Trigonal GaBiSe from first principles

GaBiSe was derived from FeBiO (R-3m) by replacing Fe by Ga, then replacing O by Se.

Method
Structure relaxed by r2SCAN+rVV10 in the program VASP.

Computing times, on virtual CPUs of a shared Intel Xeon server
Method | k-points | One run
r2SCAN+rVV10 (VASP) | 11×11×11 | 4.7 min on 6 CPUs
MVS (VASP) | 11×11×11 | 3.7 min on 6 CPUs
One run is the wall time to compute the 6-atom cell from scratch, at fixed geometry with those k-points, plus any analysis of its bands, orbitals and charges, which differs between methods.

An atom moved by 1.2 Å as the cell relaxed, so its bonds may not be those that it was built with. The density of states is a broadened average over interpolated bands, and can be 20% or more from the value at the Fermi level itself.

Structure
The crystal is trigonal (R-3m). Its primitive cell in fractional coordinates:
a, b, c = 3.769, 3.769, 12.688 Å; α, β, γ = 98.54°, 98.54°, 60°
Se 0.3751 0.3751 0.1254
Se 0.6249 0.6249 0.8746
Ga 0.2593 0.2593 0.7778
Ga 0.7407 0.7407 0.2222
Bi 0.1353 0.1353 0.4058
Bi 0.8647 0.8647 0.5942

Properties
Property | r2SCAN+rVV10
Formation energy (eV/atom) | −0.212
Volume per atom (Å³) | 25.62
Density of states at E_F (states/eV per atom) | 0.38

It has no band gap in r2SCAN+rVV10.